Relaxed structures: PdAu2

The outermost plane of Au on both faces of a (001) film of PdAu2 was replaced by Li, Cu or Ag. The film has 6 atoms in its cell. They relaxed, at the in-plane lattice that an earlier step gave it.

A (001) film of PdAu2, about 12 Å thick, relaxed in PBE:
6
Lattice="2.9353 0 0 0 2.9353 0 0 0 22.9533" pbc="T T F"
Au 1.468 1.468 6.602
Pd 0 0 8.514
Au 1.468 1.468 10.447
Au 0 0 12.506
Pd 1.468 1.468 14.439
Au 0 0 16.352

A (001) film of PdAu2, about 12 Å thick, with Li for the outermost Au, relaxed in PBE:
6
Lattice="2.9353 0 0 0 2.9353 0 0 0 22.7555" pbc="T T F"
Li 1.468 1.468 6.888
Pd 0 0 8.383
Au 1.468 1.468 10.339
Au 0 0 12.416
Pd 1.468 1.468 14.373
Li 0 0 15.867

A (001) film of PdAu2, about 12 Å thick, with Cu for the outermost Au, relaxed in PBE:
6
Lattice="2.9353 0 0 0 2.9353 0 0 0 22.7555" pbc="T T F"
Cu 1.468 1.468 6.887
Pd 0 0 8.393
Au 1.468 1.468 10.344
Au 0 0 12.412
Pd 1.468 1.468 14.362
Cu 0 0 15.868

A (001) film of PdAu2, about 12 Å thick, with Ag for the outermost Au, relaxed in PBE:
6
Lattice="2.9353 0 0 0 2.9353 0 0 0 22.7555" pbc="T T F"
Ag 1.468 1.468 6.513
Pd 0 0 8.411
Au 1.468 1.468 10.344
Au 0 0 12.412
Pd 1.468 1.468 14.345
Ag 0 0 16.242
